Relaxed structures: YCuO2

In YCuO2, every O atom was replaced by S or Se. Each began in the structure of YCuO2, and the atoms and the lattice relaxed within its symmetry.

YCuO2 (R-3m), relaxed in PBEsol+U (our DFT code):
{"group": "R-3m", "cell": {"a": 3.502, "c": 17.106}, "sites": [["Cu", "3b", 0, 0, 0.5], ["O", "6c", 0, 0, 0.3931], ["Y", "3a", 0, 0, 0]]}

YCuS2 (R-3m), relaxed in r2SCAN (our DFT code):
{"group": "R-3m", "cell": {"a": 4.084, "c": 21.132}, "sites": [["Cu", "3b", 0, 0, 0.5], ["S", "6c", 0, 0, 0.3999], ["Y", "3a", 0, 0, 0]]}

YCuS2 (R-3m), relaxed in PBEsol+U (our DFT code):
{"group": "R-3m", "cell": {"a": 4.04, "c": 21.124}, "sites": [["Cu", "3b", 0, 0, 0.5], ["S", "6c", 0, 0, 0.3994], ["Y", "3a", 0, 0, 0]]}

YCuSe2 (R-3m), relaxed in PBEsol (VASP):
{"group": "R-3m", "cell": {"a": 4.187, "c": 22.294}, "sites": [["Cu", "3b", 0, 0, 0.5], ["Se", "6c", 0, 0, 0.4001], ["Y", "3a", 0, 0, 0]]}

YCuSe2 (R-3m), relaxed in PBEsol+U (our DFT code):
{"group": "R-3m", "cell": {"a": 4.184, "c": 22.404}, "sites": [["Cu", "3b", 0, 0, 0.5], ["Se", "6c", 0, 0, 0.3998], ["Y", "3a", 0, 0, 0]]}

YCuSe2 (R-3m), relaxed in LDA (CP2K):
{"group": "R-3m", "cell": {"a": 4.116, "c": 22.28}, "sites": [["Cu", "3b", 0, 0, 0.5], ["Se", "6c", 0, 0, 0.4003], ["Y", "3a", 0, 0, 0]]}
